Relaxed structures: Cd2HgZnS4

One point defect at a time was put into Cd2HgZnS4: Hg vacancy; Zn-on-Hg antisite; S interstitial. The perfect cell has 32 atoms. Its lattice was held, and the atoms relaxed.

Cd2HgZnS4 (I-4), relaxed in r2SCAN:
{"group": "I-4", "cell": {"a": 5.766, "c": 11.511}, "sites": [["Cd", "2b", 0, 0, 0.5], ["Cd", "2d", 0, 0.5, 0.75], ["Hg", "2a", 0, 0, 0], ["S", "8g", 0.2329, 0.7368, 0.3674], ["Zn", "2c", 0, 0.5, 0.25]]}

Cd2HgZnS4 (I-4), relaxed in PBEsol:
{"group": "I-4", "cell": {"a": 5.716, "c": 11.422}, "sites": [["Cd", "2b", 0, 0, 0.5], ["Cd", "2d", 0, 0.5, 0.75], ["Hg", "2a", 0, 0, 0], ["S", "8g", 0.2336, 0.7371, 0.3676], ["Zn", "2c", 0, 0.5, 0.25]]}

Cd2HgZnS4 (I-4), relaxed in r2SCAN+D4:
{"group": "I-4", "cell": {"a": 5.745, "c": 11.472}, "sites": [["Cd", "2b", 0, 0, 0.5], ["Cd", "2d", 0, 0.5, 0.75], ["Hg", "2a", 0, 0, 0], ["S", "8g", 0.2329, 0.7367, 0.3674], ["Zn", "2c", 0, 0.5, 0.25]]}

A neutral Hg vacancy in Cd2HgZnS4 (I-4), 32-atom cell, spin-polarized, relaxed in r2SCAN:
{"group": "I-4", "cell": {"a": 8.154, "c": 23.022}, "sites": [["Cd", "4e", 0, 0, 0.2512], ["Cd", "4f", 0, 0.5, 0.0012], ["Cd", "8g", 0.2403, 0.7546, 0.1219], ["Hg", "2b", 0, 0, 0.5], ["Hg", "2c", 0, 0.5, 0.25], ["Hg", "2d", 0, 0.5, 0.75], ["S", "8g", 0.0122, 0.7502, 0.3174], ["S", "8g", 0.0135, 0.2519, 0.5669], ["S", "8g", 0.0171, 0.7527, 0.8162], ["S", "8g", 0.0184, 0.2457, 0.0628], ["Zn", "8g", 0.2444, 0.2514, 0.1231]]}

A neutral Hg vacancy in Cd2HgZnS4 (I-4), 32-atom cell, spin-polarized, relaxed in PBEsol (doubtful):
{"group": "I-4", "cell": {"a": 8.084, "c": 22.845}, "sites": [["Cd", "4e", 0, 0, 0.251], ["Cd", "4f", 0, 0.5, 0.0034], ["Cd", "8g", 0.2395, 0.7539, 0.1213], ["Hg", "2b", 0, 0, 0.5], ["Hg", "2c", 0, 0.5, 0.25], ["Hg", "2d", 0, 0.5, 0.75], ["S", "8g", 0.0122, 0.7501, 0.3175], ["S", "8g", 0.0131, 0.2531, 0.5662], ["S", "8g", 0.0163, 0.7522, 0.8162], ["S", "8g", 0.0174, 0.239, 0.0618], ["Zn", "8g", 0.2428, 0.251, 0.1224]]}

A neutral Hg vacancy in Cd2HgZnS4 (I-4), 32-atom cell, spin-polarized, relaxed in r2SCAN+D4:
{"group": "I-4", "cell": {"a": 8.125, "c": 22.944}, "sites": [["Cd", "4e", 0, 0, 0.2519], ["Cd", "4f", 0, 0.5, 0.0022], ["Cd", "8g", 0.2391, 0.7555, 0.1214], ["Hg", "2b", 0, 0, 0.5], ["Hg", "2c", 0, 0.5, 0.25], ["Hg", "2d", 0, 0.5, 0.75], ["S", "8g", 0.012, 0.7494, 0.318], ["S", "8g", 0.0133, 0.2525, 0.5668], ["S", "8g", 0.0172, 0.7532, 0.816], ["S", "8g", 0.0187, 0.2413, 0.0617], ["Zn", "8g", 0.2435, 0.2507, 0.1226]]}

A neutral Zn-on-Hg antisite in Cd2HgZnS4 (I-4), 32-atom cell, relaxed in r2SCAN:
{"group": "I-4", "cell": {"a": 8.154, "c": 23.022}, "sites": [["Cd", "4e", 0, 0, 0.2539], ["Cd", "4f", 0, 0.5, 0.0009], ["Cd", "8g", 0.2451, 0.7542, 0.1232], ["Hg", "2b", 0, 0, 0.5], ["Hg", "2c", 0, 0.5, 0.25], ["Hg", "2d", 0, 0.5, 0.75], ["S", "8g", 0.0147, 0.2527, 0.5663], ["S", "8g", 0.015, 0.7473, 0.3192], ["S", "8g", 0.0153, 0.7554, 0.8153], ["S", "8g", 0.0154, 0.2354, 0.0606], ["Zn", "2a", 0, 0, 0], ["Zn", "8g", 0.2457, 0.7541, 0.8769]]}

A neutral Zn-on-Hg antisite in Cd2HgZnS4 (I-4), 32-atom cell, relaxed in PBEsol:
{"group": "I-4", "cell": {"a": 8.084, "c": 22.845}, "sites": [["Cd", "4e", 0, 0, 0.2537], ["Cd", "4f", 0, 0.5, 0.0008], ["Cd", "8g", 0.2453, 0.7539, 0.1232], ["Hg", "2b", 0, 0, 0.5], ["Hg", "2c", 0, 0.5, 0.25], ["Hg", "2d", 0, 0.5, 0.75], ["S", "8g", 0.0143, 0.2525, 0.5662], ["S", "8g", 0.0145, 0.7474, 0.3189], ["S", "8g", 0.0147, 0.7551, 0.8152], ["S", "8g", 0.0149, 0.2359, 0.0607], ["Zn", "2a", 0, 0, 0], ["Zn", "8g", 0.2459, 0.2459, 0.1232]]}

A neutral Zn-on-Hg antisite in Cd2HgZnS4 (I-4), 32-atom cell, relaxed in r2SCAN+D4:
{"group": "I-4", "cell": {"a": 8.125, "c": 22.944}, "sites": [["Cd", "4e", 0, 0, 0.2541], ["Cd", "4f", 0, 0.5, 0.001], ["Cd", "8g", 0.245, 0.7544, 0.1232], ["Hg", "2b", 0, 0, 0.5], ["Hg", "2c", 0, 0.5, 0.25], ["Hg", "2d", 0, 0.5, 0.75], ["S", "8g", 0.0146, 0.2528, 0.5663], ["S", "8g", 0.0149, 0.7472, 0.3193], ["S", "8g", 0.0154, 0.7555, 0.8152], ["S", "8g", 0.0155, 0.2353, 0.0606], ["Zn", "2a", 0, 0, 0], ["Zn", "8g", 0.2456, 0.7542, 0.8769]]}

A neutral S interstitial in Cd2HgZnS4 (I-4), 32-atom cell, relaxed in r2SCAN:
33
Lattice="5.7659 -5.7659 0 -5.7659 -5.7659 0 0 5.7659 -11.511" pbc="T T T"
Cd 2.78 2.799 -11.472
Hg -0.452 0.083 -11.358
Cd 2.999 -2.978 -11.08
S 1.311 -4.351 -9.902
S -1.519 -1.613 -9.867
S 1.281 1.594 -9.871
S 4.581 -1.47 -9.837
Cd 2.957 0.116 -8.707
Zn 0.007 -2.893 -8.642
Cd -2.938 -0.028 -8.465
Zn 0.113 2.97 -8.455
S 1.425 -1.489 -7.454
S -1.367 1.59 -7.269
S -1.309 -4.215 -7.245
S -4.381 -1.505 -7.036
Cd 0.159 0.07 -5.984
Hg 2.874 -2.727 -5.802
Cd 0.013 -5.675 -5.673
Hg -2.726 -2.864 -5.619
S -1.249 -1.246 -4.375
S -4.229 -4.426 -4.3
S 1.548 -4.262 -4.256
S -1.566 -6.999 -4.214
Zn 3.068 -5.626 -3.188
Cd -0.12 -8.693 -3.041
Zn -2.931 -5.687 -2.843
Cd 0.023 -2.807 -2.819
S 1.936 -7.428 -2.288
S 4.213 -4.357 -1.568
S -1.62 -4.256 -1.483
S 1.58 -1.327 -1.481
S 1.81 -6.637 -0.386
Hg 5.697 -5.768 -0.075

A neutral S interstitial in Cd2HgZnS4 (I-4), 32-atom cell, relaxed in PBEsol:
33
Lattice="5.7162 -5.7162 0 -5.7162 -5.7162 0 0 5.7162 -11.4225" pbc="T T T"
Cd 2.759 2.782 -11.388
Hg -0.418 0.089 -11.279
Cd 2.959 -2.956 -10.98
S 1.287 -4.322 -9.822
S -1.502 -1.592 -9.805
S 4.545 -1.461 -9.767
S 1.278 1.567 -9.806
Zn 0.002 -2.86 -8.572
Cd 2.938 0.104 -8.638
Cd -2.901 -0.025 -8.411
Zn 0.119 2.94 -8.392
S 1.42 -1.477 -7.389
S -1.308 -4.177 -7.188
S -1.353 1.574 -7.211
S -4.334 -1.485 -6.988
Cd 0.164 0.07 -5.93
Hg 2.85 -2.72 -5.749
Cd 0.007 -5.629 -5.638
Hg -2.71 -2.835 -5.578
S -4.203 -4.37 -4.26
S -1.238 -1.238 -4.343
S -1.559 -6.936 -4.187
S 1.515 -4.224 -4.223
Zn 3.03 -5.579 -3.171
Cd -0.129 -8.6 -3
Zn -2.913 -5.632 -2.82
Cd 0.005 -2.786 -2.79
S 1.95 -7.402 -2.273
S 4.167 -4.322 -1.554
S -1.62 -4.215 -1.46
S 1.556 -1.321 -1.471
S 1.836 -6.556 -0.384
Hg 5.647 -5.715 -0.08

A neutral S interstitial in Cd2HgZnS4 (I-4), 32-atom cell, relaxed in r2SCAN+D4:
33
Lattice="5.7453 -5.7453 0 -5.7453 -5.7453 0 0 5.7453 -11.4722" pbc="T T T"
Cd 2.761 2.78 -11.431
Hg -0.465 0.069 -11.327
Cd 2.989 -2.965 -11.037
S 1.305 -4.34 -9.873
S -1.519 -1.617 -9.832
S 4.572 -1.462 -9.803
S 1.263 1.581 -9.838
Cd 2.948 0.118 -8.684
Zn 0.009 -2.887 -8.615
Cd -2.93 -0.031 -8.435
Zn 0.113 2.96 -8.421
S 1.425 -1.487 -7.436
S -1.305 -4.2 -7.221
S -1.369 1.587 -7.245
S -4.361 -1.505 -7.004
Cd 0.164 0.074 -5.978
Hg 2.862 -2.712 -5.776
Cd 0.014 -5.653 -5.656
Hg -2.706 -2.854 -5.587
S -1.231 -1.235 -4.361
S -4.218 -4.41 -4.287
S -1.56 -6.968 -4.197
S 1.542 -4.247 -4.239
Zn 3.061 -5.606 -3.181
Cd -0.118 -8.655 -3.029
Zn -2.924 -5.662 -2.832
Cd 0.025 -2.797 -2.805
S 1.941 -7.408 -2.278
S 4.196 -4.337 -1.564
S -1.617 -4.236 -1.479
S 1.578 -1.322 -1.473
S 1.805 -6.603 -0.384
Hg 5.672 -5.745 -0.084
